Relaxed structures: Co5Pt3Ni6

The amount of Zn in Co5Pt3Ni6 was varied, by putting it in place of one Ni atom (site 1 of 6) in cells of 42 and 14 atoms. In each cell the atoms and the lattice relaxed.

Co5Pt3Ni6 (P3m1), spin-polarized, relaxed in PBEsol:
{"group": "P3m1", "cell": {"a": 2.577, "c": 28.514}, "sites": [["Co", "1b", "1/3", "2/3", 0.3338], ["Co", "1b", "1/3", "2/3", 0.4692], ["Co", "1b", "1/3", "2/3", 0.6054], ["Co", "1c", "2/3", "1/3", 0.6719], ["Co", "1c", "2/3", "1/3", 0.8078], ["Ni", "1b", "1/3", "2/3", 0.1809], ["Ni", "1b", "1/3", "2/3", 0.7404], ["Ni", "1c", "2/3", "1/3", 0.1135], ["Ni", "1c", "2/3", "1/3", 0.4013], ["Ni", "1c", "2/3", "1/3", 0.5371], ["Ni", "1c", "2/3", "1/3", 0.9603], ["Pt", "1b", "1/3", "2/3", 0.0368], ["Pt", "1b", "1/3", "2/3", 0.8837], ["Pt", "1c", "2/3", "1/3", 0.2579]]}

Zn substituting for Ni (site 1 of 6) in Co5Pt3Ni6 (P3m1), 5.56% Zn, spin-polarized, relaxed in PBEsol:
{"group": "P31m", "cell": {"a": 4.473, "c": 28.516}, "sites": [["Co", "1a", 0, 0, 0.1925], ["Co", "1a", 0, 0, 0.3282], ["Co", "2b", "1/3", "2/3", 0.1924], ["Co", "2b", "1/3", "2/3", 0.3281], ["Co", "3c", 0, 0.3324, 0.6657], ["Co", "3c", 0, 0.3333, 0.5306], ["Co", "3c", 0, 0.3334, 0.3945], ["Ni", "1a", 0, 0, 0.04], ["Ni", "1a", 0, 0, 0.4628], ["Ni", "1a", 0, 0, 0.5983], ["Ni", "2b", "1/3", "2/3", 0.0406], ["Ni", "2b", "1/3", "2/3", 0.4628], ["Ni", "2b", "1/3", "2/3", 0.5984], ["Ni", "2b", "1/3", "2/3", 0.8868], ["Ni", "3c", 0, 0.3331, 0.2598], ["Ni", "3c", 0, 0.3409, 0.8183], ["Pt", "1a", 0, 0, 0.7421], ["Pt", "2b", "1/3", "2/3", 0.7412], ["Pt", "3c", 0, 0.3331, 0.1168], ["Pt", "3c", 0, 0.335, 0.9639], ["Zn", "1a", 0, 0, 0.8862]]}

Zn substituting for Ni (site 1 of 6) in Co5Pt3Ni6 (P3m1), 16.7% Zn, spin-polarized, relaxed in PBEsol:
14
Lattice="2.5928 0 0 -1.2964 2.2454 0 0 0 28.5124" pbc="T T T"
Pt 0 1.497 1.009
Zn 1.296 0.748 3.251
Ni 0 1.497 5.206
Pt 1.296 0.748 7.39
Co 0 1.497 9.549
Ni 1.296 0.748 11.465
Co 0 1.497 13.391
Ni 1.296 0.748 15.32
Co 0 1.497 17.262
Co 1.296 0.748 19.15
Ni 0 1.497 21.095
Co 1.296 0.748 23.009
Pt 0 1.497 25.16
Ni 1.296 0.748 27.329
